Tetragonal Hf2CrIr2CuGa2 from first principles

This crystal was modelled from Ti2CrIr2CuGa2 (P-4m2) by replacing Ti by Hf.

Method
The geometry is from PBEsol (GPAW, 550 eV cutoff) under symmetry constraints. Single-point runs followed with r2SCAN (VASP) and LDA (VASP). Values from the machine-learned potential MACE-MPA-0 follow a separate relaxation.

Computing times, on virtual CPUs of a shared Intel Xeon server
Method | k-points | One run
PBEsol (GPAW) | 9×9×6 | 1.9 min on 8 CPUs
LDA (VASP) | 9×9×6 | not given
r2SCAN (VASP) | 9×9×6 | not given
v2-sregTM (VASP) | 9×9×6 | not given
MACE-MPA-0 | n/a | under 1 s on 1 CPU
PBEsol+DMFT (w2dynamics) | 10×10×6 | not given
One run is the wall time to compute the 8-atom cell from scratch, at fixed geometry with those k-points, plus any analysis of its bands, orbitals and charges, which differs between methods. DMFT's k-points and times are for primitive cells, which can have fewer atoms, and one run covers its bands and all the iterations of its loop.

The density of states is a broadened average over interpolated bands, and can be 20% or more from the value at the Fermi level itself. Bulk Hf2CrIr2CuGa2 was computed with parallel spins. At its relaxed geometry under PBEsol, one antiparallel start ends about 25 meV per magnetic atom higher, and no other order was tried.

Structure
Tetragonal, P-4m2 (No. 115), with a = 4.397 Å, c = 6.212 Å
Hf 2g (1/2, 0, 0.251)
Cr 1a (0, 0, 0)
Cu 1c (1/2, 1/2, 1/2)
Ga 2g (0, 1/2, 0.248)
Ir 1b (1/2, 1/2, 0), 1d (0, 0, 1/2)

Stability
At 0 K, MACE-MPA-0 finds it unstable, with imaginary vibration in a supercell of 64 atoms (down to 37i cm⁻¹).

Properties
Property | Method and value
Formation energy (eV/atom) | MACE-MPA-0 gives −0.506
Spin moment per atom (μB) | PBEsol gives 0.21, r2SCAN gives 0.37, LDA gives 0.17
Volume per atom (Å³) | PBEsol gives 15.02, MACE-MPA-0 gives 15.55
Bulk modulus (GPa) | MACE-MPA-0 gives 180
Density of states at E_F (states/eV per atom) | PBEsol gives 0.47, r2SCAN gives 0.39, LDA gives 0.54

It has no band gap in PBEsol. The hybrid HSE06 in the program VASP has no result, as it failed a test of convergence. Dynamical mean-field theory (PBEsol+DMFT in w2dynamics; U = 4.5 eV and J = 0.7 eV on Cr d) describes the paramagnet at 600 K. Such results depend on U and J. The paramagnet is a metal whose quasiparticles are damped, so its mass enhancement is rough. It has a mass enhancement of 3.0 and unscreened d moments of up to 1.9 μB.